Relaxed structures: ScIn2AlO6

One point defect at a time was put into ScIn2AlO6: Sc-on-In antisite (site 1 of 2); Li interstitial. The perfect cell has 40 atoms. Its lattice was held, and the atoms relaxed.

A neutral Sc-on-In antisite (site 1 of 2) in ScIn2AlO6 (R3), 40-atom cell, relaxed in PBEsol (VASP):
{"group": "R3", "cell": {"a": 10.557, "c": 14.061}, "sites": [["Al", "3a", 0, 0, 0.6522], ["Al", "9b", 0.0012, 0.5009, 0.6512], ["In", "3a", 0, 0, 0.1411], ["In", "9b", 0.1667, 0.8332, 0.1971], ["In", "9b", 0.1673, 0.3349, 0.4744], ["O", "9b", 0, 0.6432, 0.7427], ["O", "9b", 0.0026, 0.1423, 0.745], ["O", "9b", 0.0211, 0.3524, 0.5866], ["O", "9b", 0.0213, 0.8528, 0.5867], ["O", "9b", 0.0239, 0.1908, 0.0767], ["O", "9b", 0.1528, 0.6682, 0.5859], ["O", "9b", 0.1656, 0.1457, 0.2529], ["O", "9b", 0.1661, 0.4761, 0.0764], ["Sc", "3a", 0, 0, 0.3552], ["Sc", "3a", 0, 0, 0.8613], ["Sc", "9b", 0.1667, 0.3335, 0.6879]]}

A neutral Li interstitial in ScIn2AlO6 (R3), 40-atom cell, relaxed in PBEsol (VASP):
{"group": "R3", "cell": {"a": 10.557, "c": 14.061}, "sites": [["Al", "3a", 0, 0, 0.668], ["Al", "9b", 0.1673, 0.832, 0.9848], ["In", "3a", 0, 0, 0.1272], ["In", "3a", 0, 0, 0.8735], ["In", "9b", 0.0004, 0.4981, 0.1405], ["In", "9b", 0.1646, 0.8311, 0.198], ["Li", "3a", 0, 0, 0.5038], ["O", "9b", 0.0047, 0.145, 0.7492], ["O", "9b", 0.0191, 0.3502, 0.5881], ["O", "9b", 0.0207, 0.8599, 0.5884], ["O", "9b", 0.0246, 0.6883, 0.0748], ["O", "9b", 0.0262, 0.198, 0.0749], ["O", "9b", 0.1442, 0.6698, 0.5878], ["O", "9b", 0.1699, 0.1434, 0.2454], ["O", "9b", 0.1776, 0.0236, 0.412], ["Sc", "3a", 0, 0, 0.3329], ["Sc", "9b", 0.0018, 0.5015, 0.3547]]}
